Relaxed structures: HgZn3S4

The amount of Al in strained HgZn3S4 was varied, by putting it in place of one Zn atom (site 1 of 3) in cells of 32 and 16 atoms. In each cell the atoms and the lattice normal to the strained plane relaxed.

HgZn3S4 (Pm), under +2% of biaxial strain in the (010) plane ({11-20} on the underlying hexagonal axes), relaxed in LDA (CP2K):
{"group": "Pm", "cell": {"a": 6.49, "b": 3.719, "c": 6.861, "beta": 90.1}, "sites": [["Hg", "1b", 0.9892, 0.5, 0.1599], ["S", "1a", 0.1427, 0, 0.3621], ["S", "1a", 0.6344, 0, 0.6623], ["S", "1b", 0.1363, 0.5, 0.8209], ["S", "1b", 0.6009, 0.5, 0.1591], ["Zn", "1a", 0.499, 0, 0.341], ["Zn", "1a", 0.9981, 0, 0.6675], ["Zn", "1b", 0.4995, 0.5, 0.8272]]}

Al substituting for Zn (site 1 of 3) in HgZn3S4 (Pm), under +2% of biaxial strain in the (010) plane ({11-20} on the underlying hexagonal axes), 8.33% Al, relaxed in PBEsol (our DFT code):
32
Lattice="-6.849 -6.4893 0 -6.8721 6.4898 0 -0.0115 6.4895 -7.6212" pbc="T T T"
Zn -4.562 3.205 -7.602
Zn -2.279 6.522 -7.608
S -9.144 10.589 -7.584
Hg -5.774 -0.025 -5.716
S -8.121 0.906 -5.716
Zn -8.071 3.266 -5.716
S -5.776 3.882 -5.716
Hg -5.731 6.417 -5.716
S -8.131 7.435 -5.716
Al -8.059 9.74 -5.716
S -5.826 10.354 -5.716
Zn -9.128 0.032 -3.824
S -11.249 0.913 -3.805
S -4.397 0.902 -3.809
Zn -11.39 3.221 -3.777
Zn -4.562 3.205 -3.83
S -9.18 4.137 -3.806
S -2.272 4.099 -3.848
Zn -9.159 6.504 -3.783
Zn -8.015 -3.26 -1.868
S -5.738 -2.611 -1.89
Hg -5.756 -0.068 -1.9
S -8.108 0.881 -1.914
S -1.248 0.88 -1.896
Zn -8.026 3.23 -1.942
S -5.75 3.878 -1.921
Hg -5.768 6.421 -1.911
S -9.168 -2.353 -0.004
Zn -9.147 0.014 -0.027
S -11.257 0.902 -0.001
S -4.389 0.913 -0.006
Zn -4.529 3.221 -0.033

Al substituting for Zn (site 1 of 3) in HgZn3S4 (Pm), under +2% of biaxial strain in the (010) plane ({11-20} on the underlying hexagonal axes), 8.33% Al, relaxed in LDA (CP2K):
32
Lattice="-6.849 -6.4893 0 -6.8721 6.4898 0 -0.0115 6.4895 -7.4844" pbc="T T T"
Zn -4.559 3.2 -7.467
Zn -2.279 6.513 -7.473
S -9.157 10.593 -7.453
Hg -5.779 -0.03 -5.613
S -8.11 0.913 -5.613
Zn -8.069 3.263 -5.613
S -5.786 3.883 -5.613
Hg -5.736 6.411 -5.613
S -8.121 7.439 -5.613
Al -8.061 9.737 -5.613
S -5.836 10.359 -5.613
Zn -9.128 0.024 -3.754
Zn -4.559 3.2 -3.759
S -2.285 4.104 -3.774
S -11.23 0.923 -3.737
S -4.381 0.909 -3.738
Zn -11.388 3.219 -3.713
S -9.191 4.139 -3.738
Zn -9.161 6.496 -3.718
S -5.751 -2.61 -1.857
Hg -5.762 -0.075 -1.86
S -8.098 0.887 -1.878
S -1.237 0.887 -1.865
Zn -8.028 3.228 -1.906
S -5.762 3.88 -1.885
Hg -5.773 6.414 -1.882
Zn -8.017 -3.261 -1.836
S -9.179 -2.35 -0.004
Zn -9.15 0.007 -0.025
S -11.242 0.909 -0.004
S -4.369 0.923 -0.005
Zn -4.527 3.218 -0.029

Al substituting for Zn (site 1 of 3) in HgZn3S4 (Pm), under +2% of biaxial strain in the (010) plane ({11-20} on the underlying hexagonal axes), 16.7% Al, relaxed in PBEsol (our DFT code):
16
Lattice="0.0115 -6.4895 3.8196 -0.0115 6.4895 3.8196 -6.8606 0.0002 -3.8196" pbc="T T T"
Hg -5.737 -0.069 -1.91
Zn -4.535 -3.311 0.033
Zn -2.276 0.052 0.036
S -4.384 0.897 0.005
Zn -4.546 3.178 -0.033
Al -1.198 -3.212 1.91
S -5.735 -2.628 1.91
Hg -5.779 -0.061 1.91
S -1.235 0.9 1.91
Zn -1.144 3.23 1.91
S -5.809 3.823 1.91
S -2.27 -2.361 3.8
Zn -2.276 0.052 3.784
S -4.384 0.897 3.815
S -2.282 4.128 3.839
S -1.306 0.976 5.729

Al substituting for Zn (site 1 of 3) in HgZn3S4 (Pm), under +2% of biaxial strain in the (010) plane ({11-20} on the underlying hexagonal axes), 16.7% Al, relaxed in LDA (CP2K):
16
Lattice="0.0115 -6.4895 3.7471 -0.0115 6.4895 3.7471 -6.8606 0.0002 -3.7471" pbc="T T T"
Hg -5.742 -0.073 -1.874
Zn -4.531 -3.313 0.025
Zn -2.277 0.043 0.03
S -4.367 0.907 0.006
Zn -4.543 3.176 -0.025
Al -1.203 -3.214 1.874
S -5.745 -2.633 1.874
Hg -5.78 -0.076 1.874
S -1.224 0.905 1.874
Zn -1.146 3.227 1.874
S -5.822 3.833 1.874
S -2.286 -2.357 3.734
Zn -2.277 0.043 3.717
S -4.367 0.907 3.741
S -2.297 4.133 3.76
S -1.288 0.982 5.621
